CaIn2Al2 (Imm2)

This crystal was built from BaIn2Al2 (Imm2; itself made from BaAl4 by substitution) by replacing Ba by Ca.

Method
VASP relaxed the cell in PBEsol, with PBE PAW potentials (Al, Ca_sv, In_d), a 500 eV cutoff, Gaussian smearing of 0.1 eV. A copy was also relaxed with the machine-learned potential SevenNet-l3i5.

Computing times, on virtual CPUs of a shared server
Method | k-points | One run
PBEsol (VASP) | 8×8×8 | 76 s on 2 CPUs
SevenNet-l3i5 | n/a | under 1 s on 1 CPU
One run is the wall time to compute the 5-atom cell from scratch, at fixed geometry with those k-points, plus any analysis of its bands, orbitals and charges, which differs between methods.

The density of states is a broadened average over interpolated bands, and can be 20% or more from the value at the Fermi level itself.

Structure
data_CaIn2Al2
_symmetry_space_group_name_H-M 'Imm2'
_symmetry_Int_Tables_number 44
_cell_length_a 4.507
_cell_length_b 4.583
_cell_length_c 11.582
_cell_angle_alpha 90
_cell_angle_beta 90
_cell_angle_gamma 90
loop_
_atom_site_label
_atom_site_fract_x
_atom_site_fract_y
_atom_site_fract_z
Al1 0 0.5 0.2465
Al2 0 0 0.6171
In1 0.5 0 0.2419
In2 0 0 0.3921
Ca1 0 0 0.0024

Properties
Formation energy (eV/atom): PBEsol gives −0.161, SevenNet-l3i5 gives −0.186
Volume per atom (Å³): PBEsol gives 23.92, SevenNet-l3i5 gives 24.68
Density of states at E_F (states/eV per atom): PBEsol gives 0.29

It has no band gap in PBEsol.

Stability
At 0 K, SevenNet-l3i5 finds a vibration that is very soft or unstable.